Computed properties of Na6OSI2 (Fm-3m)

The starting structure is a calculated one from the Open Quantum Materials Database.

How was it computed?
The geometry is from HSE06 (VASP, 520 eV cutoff) under symmetry constraints. Single-point runs followed with mBJ (VASP). Values from r2SCAN (VASP) and the machine-learned potential MACE-MPA-0 follow a separate relaxation.

Computing times, on virtual CPUs of a shared Intel Xeon server
Method | k-points | One run
HSE06 (VASP) | 4×4×4 | 5.3 min on 16 CPUs
r2SCAN (VASP) | 4×4×4 | 2.1 min on 1 CPU
mBJ (VASP) | 4×4×4 | 2.7 min on 1 CPU
SCAN+rVV10 (VASP) | 4×4×4 | 3.1 min on 1 CPU
RS-DDH (VASP) | 2×2×2 | 2.3 min on 1 CPU
HSE06+BSE (VASP) | 5×5×5 | 18 min on 16 CPUs
MACE-MPA-0 | n/a | under 1 s on 1 CPU
One run is the wall time to compute the 10-atom cell from scratch, at fixed geometry with those k-points, plus any analysis of its bands, orbitals and charges, which differs between methods. One run of RS-DDH (VASP) leaves out the run for its permittivity. The time of a method with +BSE in its name includes its semilocal bands and screening, but not the run whose gap it borrows.

Spin-orbit coupling is left out of the properties listed below, though the crystal holds I. The formation energy's elemental references include the I2 molecule and the S8 molecule.

Where are the atoms?
Cubic, Fm-3m (No. 225), with a = 9.948 Å
O 4a (0, 0, 0)
Na 24e (0, 0, 0.231)
S 4b (0, 0, 1/2)
I 8c (1/4, 1/4, 1/4)

Na has 4 I at 3.52, 1 O at 2.30 and 1 S at 2.68 Å.

What is known of its stability?
At 0 K, PBEsol in the program VASP finds no imaginary vibration at the zone centre.

What does the calculation predict?
Band gap (eV): HSE06 gives 3.42, r2SCAN gives 2.94, mBJ gives 4.19
Formation energy (eV/atom): HSE06 gives −1.300, r2SCAN gives −1.440, MACE-MPA-0 gives −1.275
Volume per atom (Å³): HSE06 gives 24.61, r2SCAN gives 24.30, MACE-MPA-0 gives 24.87
Bulk modulus (GPa): MACE-MPA-0 gives 22
Harmonic-mean electron mass (m_e): r2SCAN gives 0.293
Harmonic-mean hole mass (m_e): r2SCAN gives 1.25
Shear modulus (GPa): MACE-MPA-0 gives 15
Debye temperature from elasticity (K): MACE-MPA-0 gives 256

In HSE06 the gap is direct; the valence edge is mainly S p and O p; the conduction edge is mainly Na s and I s. Excitons were added by the Bethe-Salpeter equation (HSE06+BSE, in VASP), on r2SCAN bands moved rigidly to the gap of HSE06. The equation's k-mesh and limited bands can put its refractive index 5% off, or 10% near the absorption edge. HSE06's gap is often 1 to 3 eV too narrow in a wide-gap crystal, and about 1 eV in a thin film, which puts the excitons too low by as much, and an index up to 15% too high. In HSE06+BSE, the mean refractive index at 589 nm is 2.19.